Computed properties of Ag2CdGeS2Se2 (Fmm2)

Ag2CdGeS2Se2 was built from Ag2HgGeS2Se2 (Fmm2) by replacing Hg by Cd.

Our DFT code relaxed the cell in HSE06, with our DFT code's soft PAW datasets, plane waves to 420 eV, Gaussian smearing of 0.02 eV. That geometry also served for the hybrid HISS+SOC (our DFT code). A copy was also relaxed with r2SCAN (our DFT code).

Computing times, on virtual CPUs of a shared AMD EPYC server
Method | k-points | One run
HSE06 (our DFT code) | 5×5×5 | 2 min on 4 CPUs
HSE06 (VASP) | 3×3×3 | not given
r2SCAN (our DFT code) | 5×5×5 | 1.8 min on 1 CPU
MS2 (GPAW) | 5×5×5 | not given
MGGAC (VASP) | 5×5×5 | not given
HISS+SOC (our DFT code) | 3×3×3 | 3.1 min on 4 CPUs
One run is the wall time to compute the 8-atom cell from scratch, at fixed geometry with those k-points, plus any analysis of its bands, orbitals and charges, which differs between methods. Semilocal runs correct the energies, forces and stresses of HSE06 (VASP) for a coarse k-mesh, and a single run's time leaves them out.

The formation energy's elemental references include the S8 molecule. HISS is a doubly range-separated hybrid on PBE, with exact exchange only at middle range.

data_Ag2CdGeS2Se2
_symmetry_space_group_name_H-M 'Fmm2'
_symmetry_Int_Tables_number 42
_cell_length_a 8.041
_cell_length_b 8.255
_cell_length_c 12.008
_cell_angle_alpha 90
_cell_angle_beta 90
_cell_angle_gamma 90
loop_
_atom_site_label
_atom_site_fract_x
_atom_site_fract_y
_atom_site_fract_z
S1 0.2767 0 0.1232
Ge1 0 0 0.7354
Se1 0 0.2717 0.3547
Ag1 0.25 0.25 0.0002
Cd1 0 0 0.2349

Cd has 2 S at 2.60 and 2 Se at 2.66 Å; Ag has 2 S at 2.55 and 2 Se at 2.67 Å; Ge has 2 S at 2.25 and 2 Se at 2.37 Å.

At 0 K, PBEsol in our DFT code finds no imaginary vibration at the zone centre.

Band gap (eV): HSE06 gives 1.14, r2SCAN gives 0.54, HISS+SOC gives 1.54
Formation energy (eV/atom): HSE06 gives −0.420, r2SCAN gives −0.406
Volume per atom (Å³): HSE06 gives 24.91, r2SCAN gives 24.66
Harmonic-mean electron mass (m_e): r2SCAN gives 0.104

In HSE06 the gap is direct; the valence edge is mainly Se p and Ag d. Local-orbital LDA in the program CP2K disagrees on the band gap, giving 0.00 eV. LDA in the program Quantum ESPRESSO disagrees on the band gap, giving 0.00 eV.